Tetragonal LiCu2 from first principles

LiCu2 was modelled from MgCu2 (I4/mmm; itself made from Cu by substitution) by replacing Mg by Li.

PBE: plane-wave DFT (GPAW), gave the structure
PET-OMat-S: machine-learned potential, relaxed for itself

Computing times, on virtual CPUs of a shared server
Method | k-points | One run
PBE (GPAW) | 12×12×12 | 58 s on 2 CPUs
r2SCAN (VASP) | 12×12×12 | not given
PET-OMat-S | n/a | under 1 s on 1 CPU
One run is the wall time to compute the 3-atom cell from scratch, at fixed geometry with those k-points, plus any analysis of its bands, orbitals and charges, which differs between methods.

A machine-learned potential finds that this structure, once disturbed, distorts and gains at least 50 meV per atom. The density of states is a broadened average over interpolated bands, and can be 20% or more from the value at the Fermi level itself. The Fermi velocity is from interpolated bands, which at times puts it 10 to 20% too low.

The crystal is tetragonal (I4/mmm). Its primitive cell in extended XYZ format, in Å:
3
Lattice="0 0 3.0348 -3.0348 0 0 1.5174 -4.1128 1.5174" pbc="T T T"
Li 0 0 0
Cu -1.517 -1.398 1.517
Cu 0 -2.715 3.035

At 0 K, PET-OMat-S finds it unstable against strain.

Property | PBE | PET-OMat-S
Formation energy (eV/atom) | 0.005 | −0.007
Volume per atom (Å³) | 12.63 | 12.14
Density of states at E_F (states/eV per atom) | 0.31 | n/a
Mean Fermi velocity (10⁵ m/s) | 8.1 | n/a

It has no band gap in PBE, and the states at the Fermi level are mainly Cu d and Cu p. With 16×16×16 k-points in place of 12×12×12, PBE gives a mean Fermi velocity of 8.8 × 10⁵ m/s.